Relaxed structures: Ba2LaTaO6

In Ba2LaTaO6, every La atom was replaced by Al or Sc. Each began in the structure of Ba2LaTaO6, and the atoms and the lattice relaxed within its symmetry.

Ba2LaTaO6 (C2/m), relaxed in HSE06 (VASP):
{"group": "C2/m", "cell": {"a": 10.507, "b": 6.084, "c": 6.148, "beta": 125.11}, "sites": [["Ba", "4i", 0.2478, 0, 0.7404], ["La", "2a", 0, 0, 0], ["O", "4i", 0.2263, 0.5, 0.7984], ["O", "8j", 0.0398, 0.2689, 0.3146], ["Ta", "2d", 0, 0.5, 0.5]]}

Ba2LaTaO6 (C2/m), relaxed in TM (VASP):
{"group": "C2/m", "cell": {"a": 10.524, "b": 6.083, "c": 6.173, "beta": 125.22}, "sites": [["Ba", "4i", 0.2479, 0, 0.7419], ["La", "2a", 0, 0, 0], ["O", "4i", 0.2273, 0.5, 0.7992], ["O", "8j", 0.0395, 0.2678, 0.3139], ["Ta", "2d", 0, 0.5, 0.5]]}

Ba2AlTaO6 (Fm-3m), relaxed in TM (VASP):
{"group": "Fm-3m", "cell": {"a": 7.97}, "sites": [["Al", "4a", 0, 0, 0], ["Ba", "8c", 0.25, 0.25, 0.25], ["O", "24e", 0, 0, 0.2469], ["Ta", "4b", 0, 0, 0.5]]}

Ba2ScTaO6 (Fm-3m), relaxed in HSE06 (VASP):
{"group": "Fm-3m", "cell": {"a": 8.227}, "sites": [["Ba", "8c", 0.25, 0.25, 0.25], ["O", "24e", 0, 0, 0.2576], ["Sc", "4a", 0, 0, 0], ["Ta", "4b", 0, 0, 0.5]]}

Ba2ScTaO6 (Fm-3m), relaxed in TM (VASP):
{"group": "Fm-3m", "cell": {"a": 8.249}, "sites": [["Ba", "8c", 0.25, 0.25, 0.25], ["O", "24e", 0, 0, 0.257], ["Sc", "4a", 0, 0, 0], ["Ta", "4b", 0, 0, 0.5]]}
